Relaxed structures: Si3N4

One point defect at a time was put into Si3N4: N vacancy (site 2 of 2); Si vacancy; Si interstitial. The perfect cell has 28 atoms. Its lattice was held, and the atoms relaxed.

A neutral N vacancy (site 2 of 2) in Si3N4 (P63/m), 28-atom cell, spin-polarized, relaxed in PBE (GPAW):
{"group": "P-6", "cell": {"a": 7.686, "c": 5.869}, "sites": [["N", "1d", "1/3", "2/3", 0.5], ["N", "2i", "2/3", "1/3", 0.2496], ["N", "3j", 0.326, 0.0333, 0], ["N", "3k", 0.3277, 0.0346, 0.5], ["N", "6l", 0.0355, 0.699, 0.2496], ["Si", "3j", 0.1849, 0.7661, 0], ["Si", "3k", 0.1774, 0.7726, 0.5], ["Si", "6l", 0.4055, 0.1785, 0.2491]]}

A neutral Si vacancy in Si3N4 (P63/m), 28-atom cell, spin-polarized, relaxed in PBE (GPAW):
27
Lattice="0 0 5.8689 3.8428 6.6559 0 -3.8428 6.6559 0" pbc="T T T"
N -1.057 2.337 0.956
N 2.488 4.723 0.956
N -1.407 6.419 0.956
Si -1.656 8.136 0.956
N -0.155 8.984 0.956
Si 0.251 10.654 0.956
Si -0.23 2.688 2.412
N 0.027 4.422 2.428
Si 1.621 5.138 2.435
Si -1.355 5.477 2.428
N -2.49 8.574 2.431
N 1.05 11.127 2.433
N 1.438 6.822 2.55
N -1.042 2.258 3.89
N 2.461 4.596 3.89
N -1.408 6.43 3.89
Si 1.415 7.861 3.89
Si -1.622 8.159 3.89
N -0.016 8.877 3.89
Si 0.23 10.613 3.89
N 1.438 6.822 5.23
Si 1.621 5.138 5.345
N -2.49 8.574 5.349
N 1.05 11.127 5.347
Si -0.23 2.688 5.368
N 0.027 4.422 5.352
Si -1.355 5.477 5.352

A neutral Si interstitial in Si3N4 (P63/m), 28-atom cell, relaxed in PBE (GPAW):
29
Lattice="0 0 5.8689 3.8428 6.6559 0 -3.8428 6.6559 0" pbc="T T T"
N 2.36 4.523 0.934
Si 1.328 7.8 0.884
N 0.019 8.905 0.919
Si 0.193 10.651 0.95
N -1.059 2.168 0.977
N -1.333 6.486 0.981
Si -1.587 8.25 0.954
Si 3.565 6.93 1.826
Si 1.538 4.966 2.415
Si -1.386 5.476 2.433
N 1.488 6.82 2.381
N -2.3 8.871 2.427
N 1.015 11.12 2.423
Si -0.223 2.542 2.525
N -0.063 4.357 2.463
N 2.446 4.653 3.885
N -1.414 6.469 3.882
Si 1.393 7.821 3.894
Si -1.599 8.217 3.891
N 0.01 8.87 3.896
Si 0.222 10.606 3.899
N -1.154 2.322 4
Si 1.584 5.089 5.348
N 1.369 6.826 5.318
Si -0.239 2.73 5.393
N -0.031 4.451 5.388
Si -1.405 5.527 5.368
N -2.476 8.652 5.355
N 1.003 11.174 5.366
